Relaxed structures: Pt3AuZn4

In Pt3AuZn4, every Pt atom was replaced by Cu or Pd. Each began in the structure of Pt3AuZn4, and the atoms and the lattice relaxed within its symmetry.

Pt3AuZn4 (P4/mmm), relaxed in r2SCAN+SOC (our DFT code):
{"group": "P4/mmm", "cell": {"a": 2.854, "c": 14.248}, "sites": [["Au", "1b", 0, 0, 0.5], ["Pt", "1a", 0, 0, 0], ["Pt", "2g", 0, 0, 0.2449], ["Zn", "2h", 0.5, 0.5, 0.1216], ["Zn", "2h", 0.5, 0.5, 0.3643]]}

Pt3AuZn4 (P4/mmm), relaxed in LDA (SIESTA):
{"group": "P4/mmm", "cell": {"a": 2.822, "c": 13.987}, "sites": [["Au", "1b", 0, 0, 0.5], ["Pt", "1a", 0, 0, 0], ["Pt", "2g", 0, 0, 0.2447], ["Zn", "2h", 0.5, 0.5, 0.1217], ["Zn", "2h", 0.5, 0.5, 0.3645]]}

Cu3AuZn4 (P4/mmm), unstable to distortion according to a learned potential, relaxed in PBEsol (our DFT code):
{"group": "P4/mmm", "cell": {"a": 2.974, "c": 11.828}, "sites": [["Au", "1b", 0, 0, 0.5], ["Cu", "1a", 0, 0, 0], ["Cu", "2g", 0, 0, 0.2359], ["Zn", "2h", 0.5, 0.5, 0.1187], ["Zn", "2h", 0.5, 0.5, 0.355]]}

Cu3AuZn4 (P4/mmm), unstable to distortion according to a learned potential, relaxed in r2SCAN+SOC (our DFT code):
{"group": "P4/mmm", "cell": {"a": 2.983, "c": 11.886}, "sites": [["Au", "1b", 0, 0, 0.5], ["Cu", "1a", 0, 0, 0], ["Cu", "2g", 0, 0, 0.2358], ["Zn", "2h", 0.5, 0.5, 0.1187], ["Zn", "2h", 0.5, 0.5, 0.3551]]}

Cu3AuZn4 (P4/mmm), unstable to distortion according to a learned potential, relaxed in LDA (SIESTA):
{"group": "P4/mmm", "cell": {"a": 2.916, "c": 11.802}, "sites": [["Au", "1b", 0, 0, 0.5], ["Cu", "1a", 0, 0, 0], ["Cu", "2g", 0, 0, 0.2348], ["Zn", "2h", 0.5, 0.5, 0.118], ["Zn", "2h", 0.5, 0.5, 0.3529]]}

Pd3AuZn4 (P4/mmm), relaxed in r2SCAN (our DFT code):
{"group": "P4/mmm", "cell": {"a": 2.916, "c": 13.521}, "sites": [["Au", "1b", 0, 0, 0.5], ["Pd", "1a", 0, 0, 0], ["Pd", "2g", 0, 0, 0.243], ["Zn", "2h", 0.5, 0.5, 0.1217], ["Zn", "2h", 0.5, 0.5, 0.3644]]}

Pd3AuZn4 (P4/mmm), relaxed in PBEsol (our DFT code):
{"group": "P4/mmm", "cell": {"a": 2.891, "c": 13.52}, "sites": [["Au", "1b", 0, 0, 0.5], ["Pd", "1a", 0, 0, 0], ["Pd", "2g", 0, 0, 0.2432], ["Zn", "2h", 0.5, 0.5, 0.1217], ["Zn", "2h", 0.5, 0.5, 0.3648]]}

Pd3AuZn4 (P4/mmm), relaxed in r2SCAN+SOC (our DFT code):
{"group": "P4/mmm", "cell": {"a": 2.913, "c": 13.524}, "sites": [["Au", "1b", 0, 0, 0.5], ["Pd", "1a", 0, 0, 0], ["Pd", "2g", 0, 0, 0.2433], ["Zn", "2h", 0.5, 0.5, 0.1218], ["Zn", "2h", 0.5, 0.5, 0.365]]}

Pd3AuZn4 (P4/mmm), relaxed in LDA (SIESTA):
{"group": "P4/mmm", "cell": {"a": 2.861, "c": 13.325}, "sites": [["Au", "1b", 0, 0, 0.5], ["Pd", "1a", 0, 0, 0], ["Pd", "2g", 0, 0, 0.2421], ["Zn", "2h", 0.5, 0.5, 0.1213], ["Zn", "2h", 0.5, 0.5, 0.3631]]}

Cu3AuZn4 (P4/mmm), held on the lattice of Pt3AuZn4, relaxed in r2SCAN (our DFT code):
{"group": "P4/mmm", "cell": {"a": 2.863, "c": 14.192}, "sites": [["Au", "1b", 0, 0, 0.5], ["Cu", "1a", 0, 0, 0], ["Cu", "2g", 0, 0, 0.236], ["Zn", "2h", 0.5, 0.5, 0.1173], ["Zn", "2h", 0.5, 0.5, 0.3549]]}

Cu3AuZn4 (P4/mmm), held on the lattice of Pt3AuZn4, relaxed in PBEsol (our DFT code):
{"group": "P4/mmm", "cell": {"a": 2.842, "c": 14.179}, "sites": [["Au", "1b", 0, 0, 0.5], ["Cu", "1a", 0, 0, 0], ["Cu", "2g", 0, 0, 0.237], ["Zn", "2h", 0.5, 0.5, 0.1179], ["Zn", "2h", 0.5, 0.5, 0.3563]]}

Cu3AuZn4 (P4/mmm), held on the lattice of Pt3AuZn4, relaxed in r2SCAN+SOC (our DFT code):
{"group": "P4/mmm", "cell": {"a": 2.854, "c": 14.248}, "sites": [["Au", "1b", 0, 0, 0.5], ["Cu", "1a", 0, 0, 0], ["Cu", "2g", 0, 0, 0.2368], ["Zn", "2h", 0.5, 0.5, 0.1177], ["Zn", "2h", 0.5, 0.5, 0.356]]}

Cu3AuZn4 (P4/mmm), held on the lattice of Pt3AuZn4, relaxed in LDA (SIESTA):
{"group": "P4/mmm", "cell": {"a": 2.822, "c": 13.983}, "sites": [["Au", "1b", 0, 0, 0.5], ["Cu", "1a", 0, 0, 0], ["Cu", "2g", 0, 0, 0.2358], ["Zn", "2h", 0.5, 0.5, 0.1173], ["Zn", "2h", 0.5, 0.5, 0.3541]]}
